Relaxed structures: In3Al3PAs5

In In3Al3PAs5, one P atom in 4 was replaced by N or Sn. All runs used one cell of 48 atoms, in which the atoms and the lattice relaxed.

In3Al3PAs5 (P1), relaxed in r2SCAN:
48
Lattice="7.1391 2.0696 8.0472 -9.0351 6.2073 -0.0064 -1.8956 -8.2752 8.0391" pbc="T T T"
As -3.447 2.069 1.289
In -1.893 0 1.616
As -6.542 4.139 2.62
Al -5.224 2.07 3.029
Al -5.224 6.208 3.03
As -0.997 0 4.04
As -0.997 4.138 4.041
In 0.53 -2.069 4.381
In 0.53 2.069 4.381
P -4.475 -2.069 5.334
P -4.475 2.069 5.334
P -4.475 6.207 5.334
In -2.989 -4.138 5.715
In -2.989 0 5.716
In -2.989 4.138 5.716
As 1.511 -2.068 6.807
As -7.524 0.001 6.8
As 1.511 2.07 6.807
Al -6.19 -2.068 7.014
Al 2.845 0.001 7.021
Al -6.19 2.07 7.014
As -1.72 -4.137 8.044
As -10.755 -2.068 8.037
As -1.72 0.001 8.044
As -1.72 4.139 8.044
Al -0.378 -6.206 8.385
Al -0.378 -2.068 8.385
Al -0.378 2.07 8.386
Al -0.378 6.208 8.386
As -5.343 -2.068 9.328
As 3.692 0.001 9.335
As -5.343 2.07 9.329
In -3.789 -4.137 9.656
In -3.789 0.001 9.656
In -3.789 4.139 9.657
As 0.598 -6.205 10.666
As 0.598 -2.067 10.667
As 0.597 2.071 10.667
Al 1.915 -4.136 11.076
Al 1.915 0.002 11.076
As 6.142 -2.069 12.087
As -2.893 0.001 12.08
In -1.366 -2.068 12.421
In -1.366 2.07 12.421
P 2.664 -4.137 13.38
In -4.885 0.001 13.756
As -0.385 -2.067 14.847
Al 0.949 -4.136 15.061

In3Al3PAs5 (P1), relaxed in PBEsol:
48
Lattice="7.1126 2.066 8.028 -9.0044 6.1963 -0.0038 -1.8909 -8.2598 8.0218" pbc="T T T"
As -3.434 2.066 1.289
In -1.886 0 1.613
As -6.522 4.132 2.62
Al -5.206 2.067 3.029
Al -5.206 6.198 3.029
As -0.995 0 4.032
As -0.996 4.13 4.033
In 0.526 -2.065 4.373
In 0.526 2.065 4.373
P -4.455 -2.065 5.324
P -4.455 2.066 5.325
P -4.455 6.196 5.325
In -2.983 -4.13 5.701
In -2.983 0.001 5.702
In -2.984 4.131 5.702
As 1.505 -2.064 6.79
As -7.499 0.002 6.786
As 1.505 2.066 6.791
Al -6.167 -2.064 6.998
Al 2.837 0.001 7.003
Al -6.168 2.067 6.999
As -1.721 -4.13 8.021
As -10.725 -2.064 8.017
As -1.721 0.001 8.022
As -1.722 4.131 8.022
Al -0.382 -6.195 8.366
Al -0.382 -2.064 8.367
Al -0.382 2.066 8.368
Al -0.383 6.197 8.368
As -5.325 -2.064 9.311
As 3.679 0.001 9.316
As -5.325 2.067 9.312
In -3.777 -4.129 9.635
In -3.777 0.001 9.636
In -3.778 4.132 9.636
As 0.591 -6.193 10.646
As 0.591 -2.063 10.646
As 0.591 2.068 10.647
Al 1.907 -4.128 11.055
Al 1.907 0.002 11.056
As 6.117 -2.065 12.06
As -2.887 0.001 12.055
In -1.365 -2.064 12.396
In -1.365 2.066 12.396
P 2.658 -4.129 13.351
In -4.875 0.002 13.725
As -0.386 -2.063 14.813
Al 0.945 -4.128 15.026

In3Al3PAs5 (P1), relaxed in r2SCAN+rVV10:
48
Lattice="7.1147 2.0631 8.0213 -9.005 6.1877 -0.0057 -1.8898 -8.2491 8.0138" pbc="T T T"
As -3.435 2.063 1.285
In -1.885 0 1.611
As -6.52 4.126 2.612
Al -5.206 2.064 3.02
Al -5.206 6.189 3.021
As -0.995 0 4.028
As -0.995 4.125 4.029
In 0.528 -2.063 4.367
In 0.528 2.062 4.367
P -4.46 -2.062 5.317
P -4.46 2.063 5.318
P -4.46 6.188 5.318
In -2.98 -4.124 5.698
In -2.98 0.001 5.699
In -2.98 4.126 5.699
As 1.505 -2.062 6.785
As -7.5 0.001 6.779
As 1.505 2.063 6.786
Al -6.17 -2.061 6.992
Al 2.834 0.001 6.999
Al -6.17 2.064 6.993
As -1.715 -4.124 8.017
As -10.72 -2.062 8.011
As -1.715 0.001 8.017
As -1.715 4.126 8.018
Al -0.379 -6.187 8.358
Al -0.379 -2.062 8.359
Al -0.379 2.063 8.359
Al -0.379 6.188 8.36
As -5.325 -2.061 9.299
As 3.68 0.001 9.306
As -5.325 2.064 9.3
In -3.775 -4.124 9.625
In -3.775 0.001 9.626
In -3.775 4.126 9.626
As 0.595 -6.185 10.632
As 0.595 -2.06 10.633
As 0.594 2.065 10.633
Al 1.909 -4.123 11.041
Al 1.909 0.002 11.041
As 6.12 -2.062 12.049
As -2.885 0 12.043
In -1.362 -2.062 12.382
In -1.362 2.063 12.382
P 2.655 -4.124 13.338
In -4.87 0.001 13.713
As -0.385 -2.061 14.8
Al 0.945 -4.123 15.013

N substituting for P in In3Al3PAs5 (P1), 1 in 4, relaxed in r2SCAN:
48
Lattice="7.0873 2.0586 7.9749 -8.9636 6.1706 -0.0108 -1.8767 -8.2265 7.9612" pbc="T T T"
As -3.414 2.064 1.279
In -1.886 -0.013 1.6
As -6.436 4.176 2.66
Al -5.193 2.074 3.005
Al -5.101 6.179 3.398
As -0.986 -0.002 4.002
As -1.067 4.176 4.026
In 0.522 -2.077 4.342
In 0.465 2.108 4.359
P -4.432 -2.062 5.284
P -4.432 2.123 5.287
N -4.516 6.176 5.264
In -3.124 4.335 5.631
In -2.958 -4.153 5.676
In -2.968 0.027 5.655
As 1.59 -1.996 6.706
As -7.456 -0.006 6.74
Al 3.083 0.006 6.654
As 1.576 2.004 6.707
Al -6.146 2.068 6.939
Al -6.133 -2.059 7.002
Al 2.819 4.102 6.957
As -1.693 4.153 7.916
As -1.65 -4.114 7.98
As -1.69 0.002 7.96
Al -0.364 -6.22 8.326
Al -0.31 -2.027 8.278
Al -0.342 2.052 8.259
Al -0.346 6.202 8.349
As 3.685 -0.003 9.099
As -5.293 2.051 9.235
As -5.364 -2.05 9.366
In -3.752 -4.079 9.544
In -3.757 -0.023 9.55
In -3.745 4.118 9.539
As 0.606 -6.227 10.637
As 0.617 -2.055 10.562
As 0.581 2.061 10.561
Al 1.934 0.007 10.915
Al 1.894 -4.138 10.968
As 6.091 -2.071 11.967
As -2.941 -0.042 11.989
In -1.342 -2.045 12.301
In -1.389 2.019 12.319
P 2.647 -4.177 13.255
In -5.008 -0.209 13.583
As -0.363 -2.053 14.717
As -3.619 -0.035 15.877

N substituting for P in In3Al3PAs5 (P1), 1 in 4, relaxed in PBEsol:
48
Lattice="7.0571 2.0548 7.9574 -8.9295 6.1591 -0.007 -1.8725 -8.2105 7.9468" pbc="T T T"
As -3.398 2.061 1.28
In -1.879 -0.015 1.597
As -6.409 4.175 2.662
Al -5.173 2.071 3.006
Al -5.076 6.169 3.404
As -0.982 -0.003 3.994
As -1.068 4.169 4.015
In 0.521 -2.075 4.337
In 0.459 2.106 4.356
P -4.413 -2.059 5.277
P -4.411 2.123 5.281
N -4.483 6.165 5.263
In -2.963 0.028 5.641
In -3.117 4.332 5.619
In -2.953 -4.147 5.664
Al 3.079 0.007 6.641
As 1.587 -1.986 6.695
As -7.43 -0.005 6.728
As 1.57 1.994 6.696
Al -6.123 2.065 6.927
Al 2.806 4.093 6.943
Al -6.109 -2.054 6.988
As -1.693 0.002 7.938
As -1.69 4.147 7.893
As -1.647 -4.106 7.959
Al -0.348 2.049 8.245
Al -0.369 -6.213 8.312
Al -0.314 -2.021 8.263
Al -0.35 6.193 8.337
As 3.662 -0.003 9.081
As -5.274 2.048 9.222
As -5.358 -2.046 9.355
In -3.742 -4.067 9.52
In -3.749 -0.026 9.527
In -3.732 4.113 9.518
As 0.609 -2.051 10.546
As 0.569 2.058 10.547
As 0.598 -6.221 10.622
Al 1.883 -4.132 10.95
Al 1.923 0.009 10.901
As 6.061 -2.065 11.94
As -2.938 -0.044 11.963
In -1.344 -2.041 12.28
In -1.395 2.014 12.299
P 2.636 -4.171 13.231
In -4.998 -0.21 13.555
As -0.367 -2.049 14.688
As -3.619 -0.035 15.839

N substituting for P in In3Al3PAs5 (P1), 1 in 4, relaxed in r2SCAN+rVV10:
48
Lattice="7.0624 2.0521 7.949 -8.933 6.1508 -0.0098 -1.8713 -8.2002 7.9362" pbc="T T T"
As -3.401 2.058 1.276
In -1.878 -0.013 1.595
As -6.413 4.164 2.652
Al -5.174 2.067 2.997
Al -5.082 6.16 3.388
As -0.983 -0.002 3.99
As -1.068 4.165 4.014
In 0.52 -2.072 4.328
In 0.461 2.103 4.346
N -4.498 6.157 5.249
P -4.417 -2.056 5.268
P -4.415 2.119 5.272
In -2.96 0.028 5.639
In -3.117 4.327 5.615
In -2.95 -4.141 5.66
Al 3.072 0.006 6.634
As 1.585 -1.988 6.685
As -7.431 -0.006 6.719
As 1.57 1.996 6.686
Al -6.126 2.061 6.918
Al 2.808 4.089 6.935
Al -6.112 -2.052 6.981
As -1.685 0.002 7.933
As -1.687 4.14 7.887
As -1.643 -4.101 7.954
Al -0.343 2.046 8.232
Al -0.365 -6.202 8.3
Al -0.31 -2.02 8.251
Al -0.347 6.183 8.324
As 3.671 -0.003 9.069
As -5.275 2.044 9.206
As -5.35 -2.043 9.339
In -3.739 -4.064 9.511
In -3.744 -0.023 9.518
In -3.731 4.105 9.508
As 0.615 -2.048 10.529
As 0.576 2.055 10.528
As 0.601 -6.209 10.603
Al 1.887 -4.126 10.933
Al 1.929 0.007 10.881
As 6.068 -2.064 11.929
As -2.936 -0.043 11.953
In -1.339 -2.038 12.261
In -1.387 2.011 12.28
P 2.638 -4.166 13.214
In -4.995 -0.212 13.541
As -0.363 -2.047 14.67
As -3.61 -0.035 15.823

Sn substituting for P in In3Al3PAs5 (P1), 1 in 4, relaxed in r2SCAN:
48
Lattice="7.1933 2.077 8.1243 -9.0792 6.2134 -0.024 -1.8965 -8.2941 8.1016" pbc="T T T"
As -3.464 2.063 1.286
In -1.884 0.004 1.623
As -6.605 4.104 2.568
Al -5.238 2.068 3.04
As -0.991 -4.134 4.069
As -0.99 0.006 4.067
As -0.96 4.113 4.055
In 0.561 -2.06 4.417
In 0.595 2.046 4.414
Sn -4.527 6.221 5.331
P -4.49 -2.069 5.366
P -4.493 2.03 5.361
In -2.995 -4.123 5.749
In -2.981 -0.016 5.762
In -2.915 4.036 5.79
As -7.56 0 6.832
As 1.475 -2.104 6.889
As 1.498 2.098 6.884
Al -6.214 -2.077 7.018
Al -6.206 2.063 7.064
Al 2.754 -0.014 7.262
As -1.76 -4.141 8.096
As -10.755 -2.049 8.119
As -1.724 -0.003 8.114
As -1.709 4.109 8.126
Al -0.373 -6.174 8.449
Al -0.379 6.194 8.423
Al -0.407 -2.092 8.476
Al -0.371 2.065 8.493
As -5.333 -2.078 9.302
As -5.351 2.074 9.392
As 3.721 0.006 9.509
In -3.81 -4.16 9.743
In -3.799 -0.002 9.742
In -3.789 4.141 9.736
As 0.611 -6.173 10.704
As 0.615 -2.072 10.753
As 0.643 2.067 10.758
Al -7.186 -2.087 10.937
Al 1.958 -4.135 11.179
Al 1.939 -0.005 11.213
As -2.846 0.027 12.157
In -1.355 -2.081 12.514
In -1.319 2.098 12.512
P 2.716 -4.109 13.493
In -4.793 0.079 13.905
As -0.37 -2.076 14.949
Al 0.989 -4.139 15.181

Sn substituting for P in In3Al3PAs5 (P1), 1 in 4, relaxed in PBEsol:
48
Lattice="7.1719 2.0729 8.0998 -9.0577 6.2029 -0.0196 -1.8886 -8.2693 8.0728" pbc="T T T"
As -3.454 2.059 1.287
In -1.876 0.007 1.616
As -6.593 4.096 2.565
Al -5.223 2.069 3.04
As -0.955 4.098 4.049
As -0.987 -4.124 4.054
As -0.987 0.009 4.055
In 0.559 -2.053 4.403
In 0.599 2.04 4.4
P -4.472 2.031 5.348
Sn -4.529 6.208 5.318
P -4.468 -2.059 5.352
In -2.989 -4.109 5.725
In -2.976 -0.01 5.744
In -2.917 4.04 5.764
As -7.537 0.007 6.812
As 1.472 -2.097 6.865
As 1.487 2.102 6.866
Al -6.193 -2.066 6.995
Al -6.184 2.068 7.041
Al 2.737 -0.004 7.239
As -1.763 -4.127 8.063
As -10.728 -2.035 8.09
As -1.724 0.003 8.086
As -1.719 4.105 8.096
Al -0.374 -6.151 8.418
Al -0.411 -2.084 8.449
Al -0.388 6.179 8.397
Al -0.38 2.07 8.469
As -5.311 -2.067 9.277
As -5.336 2.076 9.368
As 3.715 0.011 9.481
In -3.796 -4.145 9.715
In -3.787 0.007 9.714
In -3.782 4.14 9.705
As 0.614 -6.152 10.668
As 0.614 -2.063 10.722
As 0.639 2.067 10.729
Al -7.171 -2.074 10.899
Al 1.958 -4.12 11.149
Al 1.934 0.001 11.183
As -2.843 0.032 12.126
In -1.352 -2.07 12.475
In -1.317 2.099 12.476
P 2.718 -4.097 13.453
In -4.79 0.084 13.864
As -0.368 -2.063 14.901
Al 0.991 -4.122 15.13

Sn substituting for P in In3Al3PAs5 (P1), 1 in 4, relaxed in r2SCAN+rVV10:
48
Lattice="7.1693 2.0703 8.0975 -9.0465 6.1902 -0.0252 -1.892 -8.2682 8.0766" pbc="T T T"
As -3.451 2.055 1.281
In -1.876 0.002 1.615
As -6.582 4.088 2.558
Al -5.218 2.06 3.029
As -0.959 4.099 4.043
As -0.989 -4.12 4.057
As -0.988 0.007 4.054
In 0.559 -2.052 4.403
In 0.594 2.039 4.4
P -4.474 -2.064 5.35
P -4.477 2.021 5.343
Sn -4.509 6.2 5.312
In -2.985 -4.11 5.732
In -2.971 -0.018 5.745
In -2.907 4.018 5.771
As -7.535 -0.003 6.81
As 1.467 -2.1 6.867
As 1.495 2.089 6.86
Al -6.194 -2.073 6.994
Al -6.184 2.054 7.04
Al 2.744 -0.019 7.238
As -1.758 -4.129 8.07
As -10.717 -2.046 8.092
As -1.718 -0.004 8.086
As -1.703 4.093 8.097
Al -0.375 -6.154 8.423
Al -0.41 -2.088 8.45
Al -0.379 6.171 8.393
Al -0.369 2.055 8.465
As -5.313 -2.073 9.271
As -5.331 2.065 9.36
As 3.711 0.006 9.479
In -3.798 -4.149 9.713
In -3.785 -0.005 9.711
In -3.772 4.124 9.703
As 0.607 -6.152 10.671
As 0.612 -2.067 10.719
As 0.643 2.058 10.722
Al -7.162 -2.085 10.9
Al 1.953 -4.122 11.145
Al 1.933 -0.007 11.177
As -2.835 0.026 12.118
In -1.352 -2.076 12.474
In -1.312 2.09 12.47
P 2.709 -4.097 13.45
In -4.776 0.075 13.86
As -0.369 -2.073 14.9
Al 0.986 -4.129 15.131
